Relaxed structures: HfZrS4

A uniaxial stress strained a sheet of HfZrS4 along a shortest lattice vector. Positive strain is tensile. The atoms and the rest of the lattice relaxed, so that the only stress is the imposed one.

A sheet of HfZrS4, +0.8% uniaxial strain along a shortest lattice vector, relaxed in PBEsol (VASP):
6
Lattice="0 -6.2445 0 3.6424 0 0 0 0 15.9214" pbc="T T F"
S 0 -4.14 6.522
S 1.821 -1.054 6.517
Hf 1.821 -3.122 7.961
Zr 0 0 7.961
S 1.821 -5.191 9.405
S 0 -2.104 9.399

A sheet of HfZrS4, +1.6% uniaxial strain along a shortest lattice vector, relaxed in PBEsol (VASP):
6
Lattice="0 -6.2349 0 3.6713 0 0 0 0 15.9214" pbc="T T F"
S 0 -4.129 6.528
S 1.836 -1.047 6.522
Hf 1.836 -3.117 7.961
Zr 0 0 7.961
S 1.836 -5.188 9.399
S 0 -2.106 9.394

A sheet of HfZrS4, +2.4% uniaxial strain along a shortest lattice vector, relaxed in PBEsol (VASP):
6
Lattice="0 -6.2251 0 3.7002 0 0 0 0 15.9214" pbc="T T F"
S 0 -4.118 6.533
S 1.85 -1.041 6.528
Hf 1.85 -3.113 7.961
Zr 0 0 7.961
S 1.85 -5.184 9.394
S 0 -2.107 9.388

A sheet of HfZrS4, +2.4% uniaxial strain along a shortest lattice vector, other dimensions held, relaxed in PBEsol (VASP):
6
Lattice="0 -6.2539 0 3.7002 0 0 0 0 15.9214" pbc="T T F"
S 0 -4.14 6.537
S 1.85 -1.048 6.532
Hf 1.85 -3.127 7.961
Zr 0 0 7.961
S 1.85 -5.206 9.39
S 0 -2.114 9.384
